Relaxed structures: YGaAlN3

Biaxial strain was applied to YGaAlN3 in the (001) plane. Positive strain is tensile. Indices refer to the conventional cell of the ordered crystal (Imm2). The atoms and the rest of the lattice relaxed, so that the only stress is the imposed one.

YGaAlN3 (Imm2), +0.8% biaxial strain in the (001) plane, relaxed in PBEsol (VASP):
{"group": "Imm2", "cell": {"a": 3.1, "b": 4.623, "c": 9.205}, "sites": [["Al", "2a", 0, 0, 0.3328], ["Ga", "2a", 0, 0, 0.672], ["N", "2b", 0, 0.5, 0.3141], ["N", "2b", 0, 0.5, 0.6891], ["N", "2b", 0, 0.5, 0.9882], ["Y", "2a", 0, 0, 0.0037]]}

YGaAlN3 (Imm2), +1.6% biaxial strain in the (001) plane, relaxed in PBEsol (VASP):
{"group": "Imm2", "cell": {"a": 3.125, "b": 4.66, "c": 9.173}, "sites": [["Al", "2a", 0, 0, 0.333], ["Ga", "2a", 0, 0, 0.6716], ["N", "2b", 0, 0.5, 0.3142], ["N", "2b", 0, 0.5, 0.6889], ["N", "2b", 0, 0.5, 0.9887], ["Y", "2a", 0, 0, 0.0035]]}

YGaAlN3 (Imm2), +2.4% biaxial strain in the (001) plane, relaxed in PBEsol (VASP):
{"group": "Imm2", "cell": {"a": 3.15, "b": 4.696, "c": 9.143}, "sites": [["Al", "2a", 0, 0, 0.3332], ["Ga", "2a", 0, 0, 0.6713], ["N", "2b", 0, 0.5, 0.3143], ["N", "2b", 0, 0.5, 0.6887], ["N", "2b", 0, 0.5, 0.9891], ["Y", "2a", 0, 0, 0.0034]]}

YGaAlN3 (Imm2), +2.4% biaxial strain in the (001) plane, other dimensions held, relaxed in PBEsol (VASP):
{"group": "Imm2", "cell": {"a": 3.15, "b": 4.696, "c": 9.24}, "sites": [["Al", "2a", 0, 0, 0.333], ["Ga", "2a", 0, 0, 0.6726], ["N", "2b", 0, 0.5, 0.3142], ["N", "2b", 0, 0.5, 0.6885], ["N", "2b", 0, 0.5, 0.988], ["Y", "2a", 0, 0, 0.0037]]}
